Crystal record: Ag8InSn2 (C2/m)

Ag8InSn2 was derived from Au8InSn2 (C2/m) by replacing Au by Ag.

Method
The geometry is from PBEsol (our DFT code, 420 eV cutoff) under symmetry constraints. Values from the hybrid HSE06 (our DFT code), r2SCAN (our DFT code) and the hybrid HSE03 (our DFT code) follow a separate relaxation.

Computing times, on virtual CPUs of a shared AMD EPYC server
Method | k-points | One run
PBEsol (our DFT code) | 7×5×7 | 82 s on 1 CPU
TM (VASP) | 7×5×7 | not given
r2SCAN (our DFT code) | 7×5×7 | 69 s on 1 CPU
HSE03 (our DFT code) | 7×5×7 | 81 s on 12 CPUs
HSE06 (our DFT code) | 7×5×7 | 80 s on 12 CPUs
One run is the wall time to compute the 11-atom cell from scratch, at fixed geometry with those k-points, plus any analysis of its bands, orbitals and charges, which differs between methods.

PBEsol: This metal's shear constants change too much with the k-mesh or smearing to give. HSE06 tends to make a metal's bands too wide and its moments too large, so a GGA is often nearer to measurement. HSE03 tends to make a metal's bands too wide and its moments too large, so a GGA is often nearer to measurement. HSE03 is the screened hybrid HSE with about the range that was first printed for it, which is shorter than HSE06's. The density of states is a broadened average over interpolated bands, and can be 20% or more from the value at the Fermi level itself.

Properties
Property | PBEsol | HSE06 | r2SCAN | HSE03
Formation energy (eV/atom) | −0.027 | −0.012 | 0.027 | n/a
Volume per atom (Å³) | 18.33 | 19.28 | 18.99 | 19.35
Bulk modulus (GPa) | 96 | n/a | 84 | n/a
Density of states within 0.4 eV of E_F (states/eV per atom) | 0.30 | 0.26 | 0.29 | 0.27
Highest phonon at Γ (cm⁻¹) | 145 | n/a | 136 | n/a

It has no band gap in PBEsol. It has none in HSE03 or HSE06 either. The machine-learned potential PET-OMat-S has no result, as it relaxes the parent to another structure.

Stability
At 0 K, PBEsol finds no imaginary vibration at the zone centre.

Structure
The crystal is monoclinic (C2/m). Its primitive cell in extended XYZ format, in Å:
11
Lattice="-4.0716 0 0 0 -1.5852 6.5197 2.0358 7.6658 -0.2949" pbc="T T T"
In 0 0 0
Sn 0 3.717 2.125
Sn -2.036 2.364 4.1
Ag 0 0.599 2.905
Ag -2.036 5.481 3.319
Ag 0 1.299 5.86
Ag -2.036 4.782 0.365
Ag 0 4.292 5.099
Ag -2.036 1.789 1.126
Ag 0 6.57 1.496
Ag -2.036 -0.489 4.729